Relaxed structures: AuCoAs2

One point defect at a time was put into AuCoAs2: Au-on-Co antisite; As vacancy. The perfect cell has 36 atoms. Its lattice was held, and the atoms relaxed.

A neutral Au-on-Co antisite in AuCoAs2 (P-3m1), 36-atom cell, relaxed in PBE (VASP):
{"group": "R-3m", "cell": {"a": 11.537, "c": 15.979}, "sites": [["As", "18h", 0.0934, 0.5467, 0.2343], ["As", "18h", 0.1099, 0.2199, 0.8928], ["As", "18h", 0.1105, 0.5552, 0.8962], ["Au", "3a", 0, 0, 0], ["Au", "3b", 0, 0, 0.5], ["Au", "6c", 0, 0, 0.3293], ["Au", "18f", 0, 0.3279, 0], ["Co", "6c", 0, 0, 0.1655], ["Co", "18g", 0, 0.3347, 0.5]]}

A neutral As vacancy in AuCoAs2 (P-3m1), 36-atom cell, relaxed in PBE (VASP):
{"group": "R3m", "cell": {"a": 11.537, "c": 15.979}, "sites": [["As", "3a", 0, 0, 0.3336], ["As", "3a", 0, 0, 0.9982], ["As", "9b", 0.1057, 0.2114, 0.5641], ["As", "9b", 0.1093, 0.2187, 0.8768], ["As", "9b", 0.1106, 0.2213, 0.2138], ["As", "18c", 0.0013, 0.3338, 0.0105], ["Au", "9b", 0.2079, 0.104, 0.4451], ["Au", "9b", 0.2154, 0.1077, 0.1089], ["Au", "9b", 0.2199, 0.4397, 0.442], ["Co", "9b", 0.2163, 0.4327, 0.276], ["Co", "9b", 0.2191, 0.4383, 0.9423], ["Co", "9b", 0.2198, 0.4396, 0.6084]]}
